Li2BeGeSe4 (I-4)

Li2BeGeSe4 was modelled from Li2BeSiSe4 (I-4) by replacing Si by Ge.

Method
GPAW relaxed the cell in PBEsol, with GPAW's PBE PAW data sets, plane waves to 550 eV, Gaussian smearing of 0.02 eV. A copy was also relaxed with the hybrid HSE06 (VASP) and the machine-learned potential MACE-MPA-0.

Computing times, on virtual CPUs of a shared Intel Xeon server
Method | k-points | One run
PBEsol (GPAW) | 6×6×6 | 65 s on 2 CPUs
DD-r2SCANH (VASP) | 3×3×3 | not given
HSE06 (VASP) | 3×3×3 | not given
MACE-MPA-0 | n/a | under 1 s on 1 CPU
One run is the wall time to compute the 8-atom cell from scratch, at fixed geometry with those k-points, plus any analysis of its bands, orbitals and charges, which differs between methods. One run of DD-r2SCANH (VASP) leaves out the run for its permittivity. Semilocal runs correct the energies, forces and stresses of HSE06 (VASP) for a coarse k-mesh, and a single run's time leaves them out.

The HSE06 k-mesh is coarse, which can put its gap about 0.05 eV off.

Structure
data_Li2BeGeSe4
_symmetry_space_group_name_H-M 'I-4'
_symmetry_Int_Tables_number 82
_cell_length_a 5.838
_cell_length_b 5.838
_cell_length_c 10.078
_cell_angle_alpha 90
_cell_angle_beta 90
_cell_angle_gamma 90
loop_
_atom_site_label
_atom_site_fract_x
_atom_site_fract_y
_atom_site_fract_z
Li1 0 0 0
Li2 0.5 0 0.25
Be1 0 0 0.5
Ge1 0 0.5 0.25
Se1 0.2151 0.2425 0.3838

Li has 4 Se at 2.53 to 2.57 Å; Be has 4 Se at 2.23 Å; Ge has 4 Se at 2.38 Å.

Properties
Property | Method and value
Band gap (eV) | PBEsol gives 1.83, HSE06 gives 2.93
Formation energy (eV/atom) | PBEsol gives −0.786, HSE06 gives −0.919, MACE-MPA-0 gives −0.812
Volume per atom (Å³) | PBEsol gives 21.47, HSE06 gives 21.53, MACE-MPA-0 gives 22.10
Bulk modulus (GPa) | PBEsol gives 42, MACE-MPA-0 gives 37
Harmonic-mean electron mass (m_e) | PBEsol gives 0.654, HSE06 gives 0.687
Harmonic-mean hole mass (m_e) | PBEsol gives 0.44, HSE06 gives 0.46

In PBEsol the gap is indirect; the valence edge is mainly Se p; the conduction edge is mainly Se p and Ge s.

Stability
At 0 K, PBEsol finds no imaginary vibration at the zone centre.